Computed properties of Y2FeRu3As2P2 (C2)

This crystal was built from LaRu2AsP (I4mm) by replacing La by Y, then replacing 25% of the Ru by Fe in an ordered pattern.

Our DFT code relaxed the cell in r2SCAN, with our DFT code's soft PAW datasets, plane waves to 500 eV, Gaussian smearing of 0.1 eV. A copy was also relaxed with the hybrid HSE06 (our DFT code), PBEsol (our DFT code) and the hybrid HISS+SOC (our DFT code).

Computing times, on virtual CPUs of a shared AMD EPYC server
Method | k-points | One run
r2SCAN (our DFT code) | 6×6×5 | 2 min on 1 CPU
r2SCAN (VASP) | 6×6×5 | not given
PBEsol (our DFT code) | 6×6×5 | 77 s on 1 CPU
r2SCAN (our DFT code, second run) | 6×6×5 | 56 s on 1 CPU
mBEEF (VASP) | 6×6×5 | not given
HSE06 (our DFT code) | 6×6×5 | 87 s on 6 CPUs
HISS+SOC (our DFT code) | 6×6×5 | 8.3 min on 16 CPUs
PBEsol+DMFT (w2dynamics) | 8×8×6 | not given
One run is the wall time to compute the 10-atom cell from scratch, at fixed geometry with those k-points, plus any analysis of its bands, orbitals and charges, which differs between methods. DMFT's k-points and times are for primitive cells, which can have fewer atoms, and one run covers its bands and all the iterations of its loop.

The properties listed below are for a state with no moment on Fe. The formation energy's elemental references include orthorhombic P. HSE06 tends to make a metal's bands too wide and its moments too large, so a GGA is often nearer to measurement. HISS+SOC tends to make a metal's bands too wide and its moments too large, so a GGA is often nearer to measurement. HISS is a doubly range-separated hybrid on PBE, with exact exchange only at middle range. The density of states is a broadened average over interpolated bands, and can be 20% or more from the value at the Fermi level itself.

The crystal is monoclinic (C2). Its primitive cell in POSCAR format:
Y2FeRu3As2P2
1.0
-2.0207 -2.0195 -4.9272
2.0207 2.0195 -4.9272
4.0388 -4.0364 0
P As Fe Ru Y
2 2 1 3 2
Direct
0.3752 0.3593 0.9922
0.8593 0.8752 0.5078
0.1329 0.1185 0.5076
0.6185 0.6329 0.9924
0.5097 0.0097 0.75
0.0109 0.5109 0.25
0.0089 0.5089 0.75
0.5082 0.0082 0.25
0.9965 0.0032 0.0007
0.5032 0.4965 0.4993

At 0 K, the machine-learned potential MACE-MPA-0 finds no imaginary vibration in a supercell of 80 atoms. Its r2SCAN energy of mixing from YRu2AsP and YFe2AsP in the I4mm structure is +16 meV/atom.

Formation energy (eV/atom): r2SCAN gives −0.890, HSE06 gives −0.927, PBEsol gives −0.914
Volume per atom (Å³): r2SCAN gives 16.08, HSE06 gives 15.80, PBEsol gives 15.74, HISS+SOC gives 15.61
Density of states within 0.4 eV of E_F (states/eV per atom): r2SCAN gives 0.39, HSE06 gives 0.26, PBEsol gives 0.45, HISS+SOC gives 0.23

It has no band gap in r2SCAN. It has none in HSE06 or HISS+SOC either. Dynamical mean-field theory (PBEsol+DMFT in w2dynamics; U = 6.6 eV and J = 0.82 eV on Fe d; U = 4.7 eV and J = 0.62 eV on Ru d; a static U of 2 eV on As p and 2 eV on P p) describes the paramagnet at 600 K. Such results depend on U and J, and some true Mott insulators stay metals. The paramagnet is a Fermi liquid. It has a mass enhancement of 1.2 and no large unscreened d moment.